Relaxed structures: TiRuP

In TiRuP, one P atom in 9 (next to 6 Ru and 3 Ti) was replaced by S, As or Te. All runs used one cell of 27 atoms, in which the atoms and the lattice relaxed.

TiRuP (P31m), relaxed in r2SCAN:
{"group": "P31m", "cell": {"a": 6.222, "c": 3.664}, "sites": [["P", "1a", 0, 0, 0.9999], ["P", "2b", "1/3", "2/3", 0.5], ["Ru", "3c", 0, 0.7489, 0.4999], ["Ti", "3c", 0, 0.4173, 0.0001]]}

TiRuP (P31m), relaxed in PBEsol:
{"group": "P31m", "cell": {"a": 6.201, "c": 3.628}, "sites": [["P", "1a", 0, 0, 0.9999], ["P", "2b", "1/3", "2/3", 0.5001], ["Ru", "3c", 0, 0.2502, 0.4999], ["Ti", "3c", 0, 0.5841, 0.0001]]}

TiRuP (started in P31m), relaxed in r2SCAN+D3(BJ)-ATM:
{"group": "P-62m", "cell": {"a": 6.207, "c": 3.654}, "sites": [["P", "1a", 0, 0, 0], ["P", "2d", "1/3", "2/3", 0.5], ["Ru", "3g", 0, 0.2512, 0.5], ["Ti", "3f", 0, 0.5826, 0]]}

TiRuP (P31m), relaxed in HSE06:
{"group": "P31m", "cell": {"a": 6.177, "c": 3.658}, "sites": [["P", "1a", 0, 0, 0.0002], ["P", "2b", "1/3", "2/3", 0.4998], ["Ru", "3c", 0, 0.252, 0.5002], ["Ti", "3c", 0, 0.5795, 0.9999]]}

S substituting for P (next to 6 Ru and 3 Ti) in TiRuP (P31m), 1 in 9, relaxed in r2SCAN:
{"group": "R3m", "cell": {"a": 10.75, "c": 11.049}, "sites": [["P", "3a", 0, 0, 0.3347], ["P", "3a", 0, 0, 0.6635], ["P", "18c", 0.0001, 0.3327, 0.1671], ["Ru", "9b", 0.168, 0.084, 0.4989], ["Ru", "9b", 0.1687, 0.0843, 0.1701], ["Ru", "9b", 0.1687, 0.0844, 0.8294], ["S", "3a", 0, 0, 0.0008], ["Ti", "9b", 0.0537, 0.5268, 0.0017], ["Ti", "9b", 0.0541, 0.527, 0.3333], ["Ti", "9b", 0.0619, 0.5309, 0.6659]]}

S substituting for P (next to 6 Ru and 3 Ti) in TiRuP (P31m), 1 in 9, relaxed in PBEsol:
{"group": "R3m", "cell": {"a": 10.707, "c": 10.943}, "sites": [["P", "3a", 0, 0, 0.3345], ["P", "3a", 0, 0, 0.664], ["P", "18c", 0.0005, 0.3338, 0.8337], ["Ru", "9b", 0.1675, 0.0838, 0.8305], ["Ru", "9b", 0.1675, 0.0838, 0.4989], ["Ru", "9b", 0.1678, 0.0839, 0.1696], ["S", "3a", 0, 0, 0.0008], ["Ti", "9b", 0.0545, 0.5272, 0.0012], ["Ti", "9b", 0.0548, 0.5274, 0.3333], ["Ti", "9b", 0.0621, 0.5311, 0.6661]]}

S substituting for P (next to 6 Ru and 3 Ti) in TiRuP (P31m), 1 in 9, relaxed in r2SCAN+D3(BJ)-ATM:
{"group": "R3m", "cell": {"a": 10.725, "c": 11.013}, "sites": [["P", "3a", 0, 0, 0.3347], ["P", "3a", 0, 0, 0.6637], ["P", "18c", 0.0001, 0.3328, 0.1671], ["Ru", "9b", 0.168, 0.084, 0.4989], ["Ru", "9b", 0.1687, 0.0843, 0.8297], ["Ru", "9b", 0.1687, 0.0843, 0.1701], ["S", "3a", 0, 0, 0.0008], ["Ti", "9b", 0.0537, 0.5269, 0.0016], ["Ti", "9b", 0.0541, 0.5271, 0.3333], ["Ti", "9b", 0.0617, 0.5308, 0.666]]}

S substituting for P (next to 6 Ru and 3 Ti) in TiRuP (P31m), 1 in 9, relaxed in HSE06:
{"group": "R3m", "cell": {"a": 10.677, "c": 11.015}, "sites": [["P", "3a", 0, 0, 0.3347], ["P", "3a", 0, 0, 0.664], ["P", "18c", 0.0001, 0.3324, 0.1671], ["Ru", "9b", 0.1682, 0.0841, 0.4994], ["Ru", "9b", 0.1688, 0.0844, 0.1682], ["Ru", "9b", 0.1696, 0.0848, 0.8305], ["S", "3a", 0, 0, 0.0005], ["Ti", "9b", 0.0527, 0.5263, 0.0022], ["Ti", "9b", 0.0529, 0.5264, 0.3328], ["Ti", "9b", 0.0591, 0.5295, 0.6661]]}

As substituting for P (next to 6 Ru and 3 Ti) in TiRuP (P31m), 1 in 9, relaxed in r2SCAN:
{"group": "R3m", "cell": {"a": 10.783, "c": 11.112}, "sites": [["As", "3a", 0, 0, 0.9997], ["P", "3a", 0, 0, 0.3356], ["P", "3a", 0, 0, 0.6647], ["P", "18c", 0.0004, 0.3336, 0.1667], ["Ru", "9b", 0.1675, 0.0838, 0.5004], ["Ru", "9b", 0.1698, 0.0849, 0.1725], ["Ru", "9b", 0.1699, 0.085, 0.827], ["Ti", "9b", 0.0513, 0.5257, 0.6668], ["Ti", "9b", 0.0526, 0.5263, 0.3331], ["Ti", "9b", 0.0546, 0.5273, 0.0001]]}

As substituting for P (next to 6 Ru and 3 Ti) in TiRuP (P31m), 1 in 9, relaxed in PBEsol:
{"group": "R3m", "cell": {"a": 10.743, "c": 11.005}, "sites": [["As", "3a", 0, 0, 0.9995], ["P", "3a", 0, 0, 0.3357], ["P", "3a", 0, 0, 0.6646], ["P", "18c", 0.0004, 0.3335, 0.1667], ["Ru", "9b", 0.1669, 0.0834, 0.5006], ["Ru", "9b", 0.1689, 0.0844, 0.1722], ["Ru", "9b", 0.1691, 0.0846, 0.8269], ["Ti", "9b", 0.0528, 0.5264, 0.6667], ["Ti", "9b", 0.0532, 0.5266, 0.3331], ["Ti", "9b", 0.0558, 0.5279, 0.0003]]}

As substituting for P (next to 6 Ru and 3 Ti) in TiRuP (P31m), 1 in 9, relaxed in r2SCAN+D3(BJ)-ATM:
{"group": "R3m", "cell": {"a": 10.756, "c": 11.077}, "sites": [["As", "3a", 0, 0, 0.9996], ["P", "3a", 0, 0, 0.3356], ["P", "3a", 0, 0, 0.6648], ["P", "18c", 0.0005, 0.3336, 0.1667], ["Ru", "9b", 0.1675, 0.0838, 0.5005], ["Ru", "9b", 0.1698, 0.0849, 0.1723], ["Ru", "9b", 0.17, 0.085, 0.8271], ["Ti", "9b", 0.0514, 0.5257, 0.6667], ["Ti", "9b", 0.0525, 0.5263, 0.3332], ["Ti", "9b", 0.0547, 0.5274, 0.0002]]}

As substituting for P (next to 6 Ru and 3 Ti) in TiRuP (P31m), 1 in 9, relaxed in HSE06:
{"group": "R3m", "cell": {"a": 10.709, "c": 11.086}, "sites": [["As", "3a", 0, 0, 0.9998], ["P", "3a", 0, 0, 0.3351], ["P", "3a", 0, 0, 0.6652], ["P", "18c", 0.0001, 0.3329, 0.4999], ["Ru", "9b", 0.168, 0.084, 0.5004], ["Ru", "9b", 0.1702, 0.0851, 0.8279], ["Ru", "9b", 0.1702, 0.0851, 0.172], ["Ti", "9b", 0.0491, 0.5245, 0.6668], ["Ti", "9b", 0.0514, 0.5257, 0.3333], ["Ti", "9b", 0.0529, 0.5265, 0.9998]]}

Te substituting for P (next to 6 Ru and 3 Ti) in TiRuP (P31m), 1 in 9, relaxed in r2SCAN:
{"group": "R3m", "cell": {"a": 10.806, "c": 11.301}, "sites": [["P", "3a", 0, 0, 0.3374], ["P", "3a", 0, 0, 0.6625], ["P", "18c", 0.0012, 0.3345, 0.1675], ["Ru", "9b", 0.1674, 0.0837, 0.5011], ["Ru", "9b", 0.1725, 0.0863, 0.1772], ["Ru", "9b", 0.1735, 0.0867, 0.8187], ["Te", "3a", 0, 0, 0.9976], ["Ti", "9b", 0.0428, 0.5214, 0.6685], ["Ti", "9b", 0.0515, 0.5257, 0.3334], ["Ti", "9b", 0.0555, 0.5278, 0.0002]]}

Te substituting for P (next to 6 Ru and 3 Ti) in TiRuP (P31m), 1 in 9, relaxed in PBEsol:
{"group": "R3m", "cell": {"a": 10.762, "c": 11.203}, "sites": [["P", "3a", 0, 0, 0.338], ["P", "3a", 0, 0, 0.6623], ["P", "18c", 0.0012, 0.3343, 0.1674], ["Ru", "9b", 0.1669, 0.0834, 0.5015], ["Ru", "9b", 0.1714, 0.0857, 0.1772], ["Ru", "9b", 0.1727, 0.0864, 0.8186], ["Te", "3a", 0, 0, 0.9975], ["Ti", "9b", 0.0447, 0.5224, 0.6684], ["Ti", "9b", 0.0512, 0.5256, 0.3333], ["Ti", "9b", 0.0567, 0.5284, 0.0003]]}

Te substituting for P (next to 6 Ru and 3 Ti) in TiRuP (P31m), 1 in 9, relaxed in r2SCAN+D3(BJ)-ATM:
{"group": "R3m", "cell": {"a": 10.776, "c": 11.276}, "sites": [["P", "3a", 0, 0, 0.3376], ["P", "3a", 0, 0, 0.6626], ["P", "18c", 0.0013, 0.3346, 0.1674], ["Ru", "9b", 0.1675, 0.0837, 0.5013], ["Ru", "9b", 0.1724, 0.0862, 0.1771], ["Ru", "9b", 0.1734, 0.0867, 0.819], ["Te", "3a", 0, 0, 0.9977], ["Ti", "9b", 0.0429, 0.5214, 0.6684], ["Ti", "9b", 0.0512, 0.5256, 0.3335], ["Ti", "9b", 0.0555, 0.5278, 0]]}

Te substituting for P (next to 6 Ru and 3 Ti) in TiRuP (P31m), 1 in 9, relaxed in HSE06:
{"group": "R3m", "cell": {"a": 10.731, "c": 11.274}, "sites": [["P", "3a", 0, 0, 0.337], ["P", "3a", 0, 0, 0.6633], ["P", "18c", 0.0002, 0.332, 0.5006], ["Ru", "9b", 0.1682, 0.0841, 0.5011], ["Ru", "9b", 0.1729, 0.0865, 0.1763], ["Ru", "9b", 0.1736, 0.0868, 0.8205], ["Te", "3a", 0, 0, 0.9981], ["Ti", "9b", 0.0404, 0.5202, 0.668], ["Ti", "9b", 0.0508, 0.5254, 0.3334], ["Ti", "9b", 0.0538, 0.5269, 0]]}
